Relaxed structures: CuBiTe3

In CuBiTe3, a fraction x of the Cu atoms was replaced by Au. Every composition used one cell of 10 atoms with 2 of these sites, and the atoms and the lattice relaxed.

CuBiTe3 (Cmc21), relaxed in HSE06:
{"group": "Cmc2_1", "cell": {"a": 4.464, "b": 19.69, "c": 7.384}, "sites": [["Bi", "4a", 0, 0.342, 0.9677], ["Cu", "4a", 0, 0.0571, 0.9998], ["Te", "4a", 0, 0.0626, 0.3532], ["Te", "4a", 0, 0.272, 0.5894], ["Te", "4a", 0, 0.3887, 0.3848]]}

CuAuBi2Te6 (Cm), relaxed in PBEsol:
{"group": "Cm", "cell": {"a": 19.717, "b": 4.456, "c": 7.386, "beta": 90.35}, "sites": [["Au", "2a", 0.4462, 0.5, 0.494], ["Bi", "2a", 0.1594, 0.5, 0.5329], ["Bi", "2a", 0.3398, 0, 0.0277], ["Cu", "2a", 0.0601, 0, 0.0106], ["Te", "2a", 0.066, 0, 0.6644], ["Te", "2a", 0.1107, 0.5, 0.119], ["Te", "2a", 0.2288, 0.5, 0.9112], ["Te", "2a", 0.2667, 0, 0.4025], ["Te", "2a", 0.3825, 0, 0.6171], ["Te", "2a", 0.4398, 0.5, 0.1305]]}

CuAuBi2Te6 (Cm), relaxed in r2SCAN:
{"group": "Cm", "cell": {"a": 20.006, "b": 4.495, "c": 7.453, "beta": 90.05}, "sites": [["Au", "2a", 0.052, 0, 0.5111], ["Bi", "2a", 0.1604, 0.5, 0.9709], ["Bi", "2a", 0.3405, 0, 0.4645], ["Cu", "2a", 0.4411, 0.5, 0.9918], ["Te", "2a", 0.0618, 0, 0.8731], ["Te", "2a", 0.1162, 0.5, 0.3818], ["Te", "2a", 0.2304, 0.5, 0.5912], ["Te", "2a", 0.2736, 0, 0.0857], ["Te", "2a", 0.3904, 0, 0.8804], ["Te", "2a", 0.4335, 0.5, 0.3393]]}

AuBiTe3 (Cmc21), relaxed in PBEsol:
{"group": "Cmc2_1", "cell": {"a": 4.54, "b": 19.888, "c": 7.451}, "sites": [["Au", "4a", 0, 0.0582, 0.9961], ["Bi", "4a", 0, 0.338, 0.968], ["Te", "4a", 0, 0.0667, 0.359], ["Te", "4a", 0, 0.2681, 0.594], ["Te", "4a", 0, 0.3822, 0.378]]}

AuBiTe3 (Cmc21), relaxed in r2SCAN:
{"group": "Cmc2_1", "cell": {"a": 4.572, "b": 20.215, "c": 7.51}, "sites": [["Au", "4a", 0, 0.0567, 0.4993], ["Bi", "4a", 0, 0.3378, 0.5338], ["Te", "4a", 0, 0.0676, 0.1366], ["Te", "4a", 0, 0.2711, 0.912], ["Te", "4a", 0, 0.3839, 0.1233]]}
